Er2Cr2Mn2Ge5 (C2/c)

The starting structure is that of Sc2Cr4Si5 (Ibam), with Sc replaced by Er, the Cr on one of its sites replaced by Mn, and Si replaced by Ge.

Method
VASP relaxed the atoms and the lattice in PBE, with PBE PAW potentials (Cr_pv, Mn_pv, Ge_d, Er_3), a 520 eV cutoff, Gaussian smearing of 0.1 eV and 5×5×5 k-points along the computed cell's own vectors. The spins are collinear and spin–orbit coupling is left out, so no moment has an orbital part. An atom's moment is the part within a sphere round it, so the atoms' moments needn't add up to the cell's. In a test, such moments on V to Ni lay typically 0.2 to 0.4 μB from measured ordered moments. In a test, a search of spin orders like the one below ended with antiparallel spins for three in four known antiferromagnets, and with parallel ones for seven in eight ferromagnets.

Computing times, on virtual CPUs of a shared server
Method | k-points | Work | Runs | Total CPU time
PBE (VASP) | 5×5×5 | 1 cell of 22 atoms, relaxed | 11 | 37 h
A total includes any relaxation, mostly from another method's geometry, and further runs for band edges, spin states, other properties or references, whose cells and meshes can differ.

The 4f electrons of Er are frozen in the core, as in Er³⁺, so no computed moment includes theirs. By Hund's rules the free ion has 9 μB, from spin and orbit together, and a crystal's field can lower that. The PBE formation energy is against the pure elements, each relaxed by the same method, and has no fitted corrections. In a test on known compounds, such values lay typically 0.05 eV per atom from measured enthalpies, and over 0.18 in one case of ten. It doesn't show whether the crystal is stable against other compounds.

Structure
The crystal is monoclinic (C2/c). Its 22-atom cell in fractional coordinates:
a, b, c = 5.416, 8.045, 9.649 Å; α, β, γ = 113.49°, 75.32°, 86.26°
Cr 0.554 0.696 0.3919
Cr 0.0576 0.6924 0.3848
Cr 0.446 0.304 0.6081
Cr 0.9424 0.3076 0.6152
Mn 0.0745 0.69 0.887
Mn 0.9255 0.31 0.113
Mn 0.4615 0.803 0.113
Mn 0.5385 0.197 0.887
Ge 0.2498 0.0001 0.0003
Ge 0.6965 0.9994 0.5873
Ge 0.3035 0.0006 0.4127
Ge 0.7838 0.412 0.4127
Ge 0.7502 0.9998 0.9997
Ge 0.4518 0.4947 0.1353
Ge 0.5482 0.5053 0.8647
Ge 0.0872 0.3594 0.8647
Ge 0.9128 0.6406 0.1353
Ge 0.2162 0.588 0.5873
Er 0.3489 0.2673 0.285
Er 0.866 0.0178 0.285
Er 0.134 0.9822 0.715
Er 0.6511 0.7327 0.715

Spin moments in μB, without the 4f electrons of Er, in the same order of atoms:
PBE: 2.19 −2.47 −2.19 2.47 2.90 −2.90 −2.90 2.90 0.01 0.00 0.00 0.00 −0.01 0.03 −0.03 −0.03 0.03 0.00 0.07 0.07 −0.07 −0.07

Results
Property | Method and value
Net spin moment of the 22-atom cell, without the 4f electrons of Er | PBE gives 0.00 μB
Formation energy | PBE gives −0.298 eV/atom
Volume | PBE gives 16.65 Å³ per atom

In PBE the state given has antiparallel spins that cancel, and no gap or one of under 0.1 eV. Its spins started with sizes of 3 μB on Cr and 4 μB on Mn. The crystal was first relaxed from a start with parallel spins, and two other patterns of signs were then tried at that geometry. The lower lay 27 meV per atom of Cr or Mn below the first state, so it was relaxed in its turn and is the one given. The first had parallel spins, with a net moment of 11.86 μB for this cell. An order that wasn't tried may lie lower. The relaxation kept the symmetry of the atoms and their starting spins. Any distortions of under 0.02 Å were then averaged out. The crystal started in the space group Ibam and ended in C2/c. That change may belong to this one state at 0 K, and need not be seen in a sample.